Trigonal Mo2VSe2Te4 from first principles

The starting structure is a calculated one from the Alexandria database (agm004562679).

r2SCAN+rVV10: meta-GGA DFT (VASP), gave the structure
rev-vdW-DF2: plane-wave DFT (VASP), relaxed for itself
vdW-DF2: plane-wave DFT (VASP), relaxed for itself

Computing times, on virtual CPUs of a shared Intel Xeon server
Method | k-points | One run
r2SCAN+rVV10 (VASP) | 9×9×1 | not given
rev-vdW-DF2 (VASP) | 9×9×1 | not given
vdW-DF2 (VASP) | 9×9×1 | not given
r2SCAN+SOC (VASP) | 9×9×1 | not given
revTPSS (VASP) | 9×9×1 | not given
HSE06 (VASP) | 5×5×1 | not given
ωB97X (VASP) | 5×5×1 | not given
PBEsol+DMFT (w2dynamics) | 12×12×2 | 19 min on 8 CPUs
One run is the wall time to compute the 9-atom cell from scratch, at fixed geometry with those k-points, plus any analysis of its bands, orbitals and charges, which differs between methods. DMFT's k-points and times are for primitive cells, which can have fewer atoms, and one run covers its bands and all the iterations of its loop.

vdW-DF2 is the second nonlocal van der Waals functional, made for molecules. The spins were started parallel, and another order may lie lower.

The crystal is trigonal (P3m1). Its primitive cell in POSCAR format:
Mo2VSe2Te4
1.0
-1.7412 3.0158 0
-1.7412 -3.0158 0
0 0 21.2671
V Se Mo Te
1 2 2 4
Direct
0 0 0.0001
0.3333 0.6667 0.0729
0.3333 0.6667 0.9271
0 0 0.3468
0.3333 0.6667 0.6842
0 0 0.5986
0 0 0.77
0.3333 0.6667 0.2611
0.3333 0.6667 0.4324

V has 6 Se at 2.54 Å.

Property | Method and value
Formation energy (eV/atom) | r2SCAN+rVV10 gives −0.458, rev-vdW-DF2 gives −0.382, vdW-DF2 gives −0.282
Spin moment per atom (μB) | r2SCAN+rVV10 gives 0.12, rev-vdW-DF2 gives 0.09, vdW-DF2 gives 0.12
Volume per atom (Å³) | r2SCAN+rVV10 gives 24.82, rev-vdW-DF2 gives 24.27, vdW-DF2 gives 28.09

It has no band gap in r2SCAN+rVV10. Dynamical mean-field theory (PBEsol+DMFT in w2dynamics; U = 3.2 eV and J = 0.53 eV on Mo d; U = 4.9 eV and J = 0.64 eV on V d; a static U of 3 eV on Se p and 2 eV on Te p) describes the paramagnet at 600 K. Such results depend on U and J, and some true Mott insulators stay metals. The paramagnet is a metal whose quasiparticles are damped, so its mass enhancement is rough. It has a mass enhancement of 1.7 and unscreened d moments of up to 0.7 μB.